Relaxed structures: V3Ir

In V3Ir, one V atom in 24 was replaced by Zr or Pb. All runs used one cell of 32 atoms, in which the atoms and the lattice relaxed.

V3Ir (Pm-3n), relaxed in r2SCAN+SOC:
{"group": "Pm-3n", "cell": {"a": 4.755}, "sites": [["Ir", "2a", 0, 0, 0], ["V", "6d", 0, 0.25, 0.5]]}

Zr substituting for V in V3Ir (Pm-3n), 1 in 24, relaxed in r2SCAN:
{"group": "I-4m2", "cell": {"a": 9.57, "c": 9.576}, "sites": [["Ir", "8i", 0, 0.2442, 0.8776], ["Ir", "8i", 0, 0.2493, 0.3749], ["V", "2a", 0, 0, 0], ["V", "2b", 0, 0, 0.5], ["V", "2c", 0, 0.5, 0.25], ["V", "4e", 0, 0, 0.2506], ["V", "4f", 0, 0.5, 0.0118], ["V", "16j", 0.1247, 0.2503, 0.1251], ["V", "16j", 0.1263, 0.2461, 0.6244], ["Zr", "2d", 0, 0.5, 0.75]]}

Zr substituting for V in V3Ir (Pm-3n), 1 in 24, relaxed in PBEsol:
{"group": "I-4m2", "cell": {"a": 9.515, "c": 9.52}, "sites": [["Ir", "8i", 0, 0.2443, 0.8776], ["Ir", "8i", 0, 0.2494, 0.3749], ["V", "2a", 0, 0, 0], ["V", "2b", 0, 0, 0.5], ["V", "2c", 0, 0.5, 0.25], ["V", "4e", 0, 0, 0.2507], ["V", "4f", 0, 0.5, 0.0115], ["V", "16j", 0.1248, 0.2505, 0.1251], ["V", "16j", 0.1263, 0.2461, 0.6244], ["Zr", "2d", 0, 0.5, 0.75]]}

Zr substituting for V in V3Ir (Pm-3n), 1 in 24, relaxed in r2SCAN+SOC:
{"group": "I-4m2", "cell": {"a": 9.568, "c": 9.574}, "sites": [["Ir", "8i", 0, 0.2441, 0.8776], ["Ir", "8i", 0, 0.2493, 0.3749], ["V", "2a", 0, 0, 0], ["V", "2b", 0, 0, 0.5], ["V", "2c", 0, 0.5, 0.25], ["V", "4e", 0, 0, 0.2506], ["V", "4f", 0, 0.5, 0.0117], ["V", "16j", 0.1247, 0.2503, 0.1251], ["V", "16j", 0.1263, 0.2461, 0.6244], ["Zr", "2d", 0, 0.5, 0.75]]}

Pb substituting for V in V3Ir (Pm-3n), 1 in 24, relaxed in r2SCAN:
{"group": "I-4m2", "cell": {"a": 9.554, "c": 9.633}, "sites": [["Ir", "8i", 0, 0.2418, 0.88], ["Ir", "8i", 0, 0.2485, 0.3744], ["Pb", "2d", 0, 0.5, 0.75], ["V", "2a", 0, 0, 0], ["V", "2b", 0, 0, 0.5], ["V", "2c", 0, 0.5, 0.25], ["V", "4e", 0, 0, 0.2504], ["V", "4f", 0, 0.5, 0.0206], ["V", "16j", 0.1252, 0.2506, 0.1268], ["V", "16j", 0.1267, 0.2473, 0.6247]]}

Pb substituting for V in V3Ir (Pm-3n), 1 in 24, relaxed in PBEsol:
{"group": "I-4m2", "cell": {"a": 9.503, "c": 9.573}, "sites": [["Ir", "8i", 0, 0.2416, 0.8799], ["Ir", "8i", 0, 0.2485, 0.3743], ["Pb", "2d", 0, 0.5, 0.75], ["V", "2a", 0, 0, 0], ["V", "2b", 0, 0, 0.5], ["V", "2c", 0, 0.5, 0.25], ["V", "4e", 0, 0, 0.2507], ["V", "4f", 0, 0.5, 0.0203], ["V", "16j", 0.1253, 0.2507, 0.1268], ["V", "16j", 0.1266, 0.2472, 0.6247]]}

Pb substituting for V in V3Ir (Pm-3n), 1 in 24, relaxed in r2SCAN+SOC:
{"group": "I-4m2", "cell": {"a": 9.551, "c": 9.629}, "sites": [["Ir", "8i", 0, 0.2419, 0.8799], ["Ir", "8i", 0, 0.2485, 0.3743], ["Pb", "2d", 0, 0.5, 0.75], ["V", "2a", 0, 0, 0], ["V", "2b", 0, 0, 0.5], ["V", "2c", 0, 0.5, 0.25], ["V", "4e", 0, 0, 0.2504], ["V", "4f", 0, 0.5, 0.0202], ["V", "16j", 0.1253, 0.2506, 0.1268], ["V", "16j", 0.1267, 0.2474, 0.6247]]}
